Relaxed structures: ZnSe

The crystal structure of ZnSe was changed from zinc blende to wurtzite, rocksalt or NiAs type. The composition was held, and the atoms and the lattice relaxed within each structure's symmetry.

ZnSe (F-43m), relaxed in LDA (GPAW):
{"group": "F-43m", "cell": {"a": 5.556}, "sites": [["Se", "4d", 0.25, 0.25, 0.75], ["Zn", "4a", 0, 0, 0]]}

ZnSe (P63mc), relaxed in LDA (GPAW):
{"group": "P6_3mc", "cell": {"a": 3.92, "c": 6.447}, "sites": [["Se", "2b", "1/3", "2/3", 0.377], ["Zn", "2b", "1/3", "2/3", 0.0033]]}

ZnSe (Fm-3m), unstable to distortion according to a learned potential, relaxed in LDA (GPAW):
{"group": "Fm-3m", "cell": {"a": 5.204}, "sites": [["Se", "4b", 0, 0, 0.5], ["Zn", "4a", 0, 0, 0]]}

ZnSe (P63/mmc), unstable to distortion according to a learned potential, relaxed in LDA (GPAW):
{"group": "P6_3/mmc", "cell": {"a": 3.705, "c": 5.995}, "sites": [["Se", "2c", "1/3", "2/3", 0.25], ["Zn", "2a", 0, 0, 0]]}
